Relaxed structures: CuGaSe2

A uniaxial stress strained CuGaSe2 along [110]. Positive strain is tensile. The atoms and the rest of the lattice relaxed, so that the only stress is the imposed one.

CuGaSe2 (I-42d), +2% uniaxial strain along [110], relaxed in PBEsol (VASP):
{"group": "Fdd2", "cell": {"a": 7.886, "b": 8.042, "c": 10.945}, "sites": [["Cu", "8a", 0, 0, 0.251], ["Ga", "8a", 0, 0, 0.7507], ["Se", "16b", 0.0037, 0.2466, 0.3741]]}

CuGaSe2 (I-42d), +3% uniaxial strain along [110], relaxed in PBEsol (VASP):
{"group": "Fdd2", "cell": {"a": 7.887, "b": 8.121, "c": 10.877}, "sites": [["Cu", "8a", 0, 0, 0.2515], ["Ga", "8a", 0, 0, 0.7511], ["Se", "16b", 0.0036, 0.2468, 0.3737]]}

CuGaSe2 (I-42d), +3% uniaxial strain along [110], other dimensions held, relaxed in PBEsol (VASP):
{"group": "Fdd2", "cell": {"a": 7.884, "b": 8.121, "c": 11.081}, "sites": [["Cu", "8a", 0, 0, 0.2514], ["Ga", "8a", 0, 0, 0.7511], ["Se", "16b", 0.0037, 0.2468, 0.3738]]}
